Relaxed structures: Ba2YInTe5

One point defect at a time was put into Ba2YInTe5: Te-on-In antisite; Ba vacancy (site 2 of 2). The perfect cell has 36 atoms. Its lattice was held, and the atoms relaxed.

A neutral Te-on-In antisite in Ba2YInTe5 (P21), 36-atom cell, spin-polarized, relaxed in r2SCAN:
36
Lattice="9.1397 0.0015 0 -2.2832 10.2426 0 0 0 14.309" pbc="T T T"
Te 0.004 7.282 0.004
Te 4.571 7.264 0.007
Y -0.019 4.287 0.252
Y 4.587 4.255 0.253
Te 0.168 1.087 0.826
Te 4.394 1.082 0.826
Te 2.285 4.308 2.307
Te 6.853 4.279 2.311
Ba 2.276 7.821 2.59
Ba 6.868 7.815 2.59
Te 2.282 0.09 3.805
Te 6.856 0.099 3.752
Ba 0.003 2.7 4.52
Ba 4.564 2.697 4.519
Te 0.002 6.365 5.241
Te 4.574 6.368 5.232
In 0 9.077 6.231
In 4.573 9.086 6.185
Te 2.285 2.985 7.176
Te 6.854 2.983 7.172
Y 2.292 5.973 7.409
Y 6.853 5.973 7.41
Te 2.303 9.216 7.874
Te 6.841 9.216 7.876
Te 0.004 6.001 9.447
Te 4.571 5.983 9.453
Ba 0 2.493 9.769
Ba 4.571 2.482 9.768
Te 4.584 10.137 10.769
Te -0.004 10.178 10.924
Ba 6.864 7.521 11.661
Ba 2.281 7.562 11.653
Te 2.284 3.929 12.379
Te 6.855 3.877 12.394
In 2.28 1.221 13.327
Te 6.858 0.7 13.466

A neutral Te-on-In antisite in Ba2YInTe5 (P21), 36-atom cell, spin-polarized, relaxed in PBE:
36
Lattice="9.1616 0.0029 0 -2.2871 10.2812 0 0 0 14.2718" pbc="T T T"
Te 0.007 7.313 -0.001
Te 4.581 7.301 0.002
Y -0.024 4.314 0.236
Y 4.603 4.28 0.236
Te 0.145 1.114 0.875
Te 4.43 1.11 0.874
Te 2.292 4.318 2.291
Te 6.868 4.308 2.304
Ba 2.284 7.837 2.585
Ba 6.886 7.84 2.582
Te 6.871 0.099 3.733
Te 2.289 0.095 3.766
Ba 0.002 2.71 4.501
Ba 4.576 2.708 4.502
Te 0.005 6.378 5.204
Te 4.585 6.383 5.198
In 0.002 9.11 6.226
In 4.585 9.117 6.196
Te 6.871 2.997 7.148
Te 2.29 2.995 7.152
Y 2.299 5.99 7.377
Y 6.872 5.993 7.378
Te 2.306 9.226 7.913
Te 6.862 9.227 7.913
Te 0.006 6.017 9.421
Te 4.584 5.998 9.425
Ba -0.003 2.509 9.742
Ba 4.583 2.497 9.74
Te 4.597 10.169 10.709
Te -0.004 10.221 10.887
Ba 2.29 7.601 11.608
Ba 6.88 7.553 11.617
Te 6.871 3.905 12.343
Te 2.29 3.953 12.331
In 2.285 1.231 13.323
Te 6.874 0.697 13.438

A neutral Ba vacancy (site 2 of 2) in Ba2YInTe5 (P21), 36-atom cell, spin-polarized, relaxed in r2SCAN:
35
Lattice="9.1397 0.0015 0 -2.2832 10.2426 0 0 0 14.309" pbc="T T T"
Te 0.006 7.263 0.034
Te 4.573 7.261 0.041
Y 0.039 4.296 0.212
Y 4.534 4.301 0.224
Te -0.023 1.093 0.748
Te 4.582 1.073 0.712
Te 2.284 4.24 2.293
Te 6.862 4.187 2.257
Ba 2.285 7.795 2.644
Te 2.312 0.108 3.751
Te 6.833 0.128 3.752
Ba 0.018 2.633 4.558
Ba 4.553 2.675 4.577
Te 0.033 6.272 5.294
Te 4.543 6.297 5.294
In -0.013 9.016 6.115
In 4.583 9.041 6.127
Te 2.28 2.955 7.232
Te 6.859 2.981 7.21
Y 2.286 5.966 7.438
Y 6.859 5.987 7.407
Te 2.281 9.201 7.818
Te 6.859 9.218 7.819
Te -0.012 5.997 9.494
Te 4.587 5.989 9.492
Ba -0.007 2.448 9.772
Ba 4.575 2.435 9.764
Te 4.576 10.171 10.928
Te -0.004 10.178 10.956
Ba 2.288 7.574 11.664
Ba 6.857 7.58 11.705
Te 2.293 3.912 12.349
Te 6.848 3.922 12.374
In 6.871 1.205 13.349
In 2.26 1.208 13.382

A neutral Ba vacancy (site 2 of 2) in Ba2YInTe5 (P21), 36-atom cell, spin-polarized, relaxed in PBE:
35
Lattice="9.1616 0.0029 0 -2.2871 10.2812 0 0 0 14.2718" pbc="T T T"
Te 0.022 7.287 0.022
Te 4.574 7.278 0.032
Y 0.022 4.318 0.196
Y 4.562 4.316 0.209
Te -0.016 1.125 0.816
Te 4.586 1.1 0.78
Te 6.878 4.19 2.234
Te 2.288 4.255 2.272
Ba 2.291 7.818 2.628
Te 2.326 0.127 3.72
Te 6.845 0.139 3.723
Ba 0.009 2.648 4.525
Ba 4.573 2.69 4.542
Te 0.04 6.291 5.265
Te 4.549 6.311 5.265
In -0.011 9.059 6.111
In 4.591 9.077 6.123
Te 2.285 2.967 7.203
Te 6.876 2.997 7.185
Y 2.293 5.979 7.412
Y 6.877 6.007 7.375
Te 6.876 9.23 7.848
Te 2.288 9.213 7.852
Te -0.015 6.015 9.471
Te 4.603 6.008 9.469
Ba -0.005 2.466 9.744
Ba 4.585 2.452 9.735
Te -0.003 10.215 10.905
Te 4.589 10.215 10.897
Ba 2.295 7.599 11.63
Ba 6.874 7.612 11.681
Te 2.299 3.928 12.298
Te 6.866 3.943 12.307
In 6.888 1.217 13.348
In 2.267 1.204 13.366
